Relaxed structures: InGa3Se2S2

In InGa3Se2S2, one S atom in 8 (next to 3 In) was replaced by Cl, As or I. All runs used one cell of 32 atoms, in which the atoms and the lattice relaxed.

InGa3Se2S2 (P3m1), relaxed in PBE+D3(BJ) (VASP):
{"group": "P3m1", "cell": {"a": 3.75, "c": 15.88}, "sites": [["Ga", "1a", 0, 0, 0.665], ["Ga", "1c", "2/3", "1/3", 0.1767], ["Ga", "1c", "2/3", "1/3", 0.3309], ["In", "1a", 0, 0, 0.8301], ["S", "1a", 0, 0, 0.3951], ["S", "1c", "2/3", "1/3", 0.9098], ["Se", "1a", 0, 0, 0.1023], ["Se", "1c", "2/3", "1/3", 0.5901]]}

Cl substituting for S (next to 3 In) in InGa3Se2S2 (P3m1), 1 in 8, spin-polarized, relaxed in PBE+D3(BJ) (VASP):
{"group": "P3m1", "cell": {"a": 7.494, "c": 15.945}, "sites": [["Cl", "1a", 0, 0, 0.9154], ["Ga", "1a", 0, 0, 0.1781], ["Ga", "1a", 0, 0, 0.3317], ["Ga", "1c", "2/3", "1/3", 0.6652], ["Ga", "3d", 0.1668, 0.3335, 0.6626], ["Ga", "3d", 0.5, 0, 0.3313], ["Ga", "3d", 0.5001, 0.0002, 0.1778], ["In", "1c", "2/3", "1/3", 0.8298], ["In", "3d", 0.1787, 0.3573, 0.8256], ["S", "1c", "2/3", "1/3", 0.3953], ["S", "3d", 0.1668, 0.3336, 0.3954], ["S", "3d", 0.5014, 0.0028, 0.9118], ["Se", "1a", 0, 0, 0.5877], ["Se", "1c", "2/3", "1/3", 0.1032], ["Se", "3d", 0.1667, 0.3333, 0.1037], ["Se", "3d", 0.5012, 0.0025, 0.5897]]}

As substituting for S (next to 3 In) in InGa3Se2S2 (P3m1), 1 in 8, spin-polarized, relaxed in PBE+D3(BJ) (VASP):
{"group": "P3m1", "cell": {"a": 7.546, "c": 15.693}, "sites": [["As", "1a", 0, 0, 0.9275], ["Ga", "1a", 0, 0, 0.1758], ["Ga", "1a", 0, 0, 0.3319], ["Ga", "1c", "2/3", "1/3", 0.6644], ["Ga", "3d", 0, 0.5, 0.3314], ["Ga", "3d", 0.1673, 0.3347, 0.6642], ["Ga", "3d", 0.5001, 0.0002, 0.1749], ["In", "1c", "2/3", "1/3", 0.8318], ["In", "3d", 0.161, 0.3219, 0.8316], ["S", "1c", "2/3", "1/3", 0.3952], ["S", "3d", 0.0024, 0.5012, 0.9078], ["S", "3d", 0.1668, 0.3336, 0.3952], ["Se", "1a", 0, 0, 0.5894], ["Se", "1c", "2/3", "1/3", 0.1004], ["Se", "3d", 0.1663, 0.3326, 0.1009], ["Se", "3d", 0.5004, 0.0008, 0.5885]]}

I substituting for S (next to 3 In) in InGa3Se2S2 (P3m1), 1 in 8, spin-polarized, relaxed in PBE+D3(BJ) (VASP):
{"group": "P3m1", "cell": {"a": 7.534, "c": 16.139}, "sites": [["Ga", "1a", 0, 0, 0.182], ["Ga", "1a", 0, 0, 0.3338], ["Ga", "1c", "2/3", "1/3", 0.6638], ["Ga", "3d", 0.1642, 0.3284, 0.6585], ["Ga", "3d", 0.5006, 0.0012, 0.3336], ["Ga", "3d", 0.5012, 0.0023, 0.1818], ["I", "1a", 0, 0, 0.9242], ["In", "1c", "2/3", "1/3", 0.8269], ["In", "3d", 0.186, 0.372, 0.8189], ["S", "1c", "2/3", "1/3", 0.397], ["S", "3d", 0.1669, 0.3338, 0.3958], ["S", "3d", 0.502, 0.004, 0.9075], ["Se", "1a", 0, 0, 0.582], ["Se", "1c", "2/3", "1/3", 0.1068], ["Se", "3d", 0.1673, 0.3346, 0.1095], ["Se", "3d", 0.501, 0.002, 0.589]]}
